Relaxed structures: PdAuSn8

Films of PdAuSn8 with (010) faces were cut to different thicknesses. Each has the bulk's composition, and bare surfaces. Indices refer to the conventional cell of the ordered crystal (C222). The in-plane lattice was held at the bulk's, and all atoms relaxed.

The (010) surface of PdAuSn8 (C222), 5.9 Å film, relaxed in PBE (Quantum ESPRESSO):
10
Lattice="6.6334 0 0 0 6.594 0 0 0 16.0044" pbc="T T F"
Sn 1.032 1.096 6.62
Sn 4.425 2.276 6.62
Sn 2.208 4.318 6.62
Sn 5.601 5.498 6.62
Au 3.317 0 8.002
Pd 0 3.297 8.002
Sn 5.601 1.096 9.384
Sn 2.208 2.276 9.385
Sn 4.425 4.318 9.385
Sn 1.032 5.498 9.384

The (010) surface of PdAuSn8 (C222), 11.7 Å film, relaxed in PBE (Quantum ESPRESSO):
20
Lattice="6.6334 0 0 0 6.594 0 0 0 21.8636" pbc="T T F"
Sn 1.054 1.125 6.609
Sn 4.441 2.243 6.6
Sn 2.193 4.351 6.6
Sn 5.579 5.469 6.609
Au 3.317 0 8.126
Pd 0 3.297 8.107
Sn 5.603 1.091 9.451
Sn 2.206 2.283 9.478
Sn 4.428 4.311 9.478
Sn 1.03 5.503 9.451
Sn 2.206 1.014 12.386
Sn 5.603 2.206 12.412
Sn 1.03 4.388 12.412
Sn 4.428 5.58 12.386
Au 3.317 3.297 13.738
Pd 0 0 13.756
Sn 4.441 1.054 15.264
Sn 1.054 2.172 15.254
Sn 5.579 4.422 15.254
Sn 2.193 5.54 15.264

The (010) surface of PdAuSn8 (C222), 17.6 Å film, relaxed in PBE (Quantum ESPRESSO):
30
Lattice="6.6334 0 0 0 6.594 0 0 0 27.7228" pbc="T T F"
Sn 1.055 1.127 6.62
Sn 4.433 2.247 6.605
Sn 2.201 4.347 6.605
Sn 5.578 5.467 6.62
Au 3.317 0 8.14
Pd 0 3.297 8.107
Sn 5.6 1.091 9.465
Sn 2.199 2.289 9.489
Sn 4.434 4.305 9.489
Sn 1.034 5.503 9.465
Sn 2.188 1.04 12.376
Sn 5.581 2.18 12.403
Sn 1.052 4.414 12.403
Sn 4.445 5.554 12.376
Pd 0 0 13.861
Au 3.317 3.297 13.861
Sn 4.445 1.04 15.347
Sn 1.052 2.18 15.32
Sn 5.581 4.414 15.32
Sn 2.188 5.554 15.347
Sn 4.434 2.289 18.234
Sn 2.199 4.305 18.234
Sn 1.034 1.091 18.258
Sn 5.6 5.503 18.258
Au 3.317 0 19.583
Pd 0 3.297 19.616
Sn 5.578 1.127 21.103
Sn 2.201 2.247 21.117
Sn 4.433 4.347 21.117
Sn 1.055 5.467 21.103
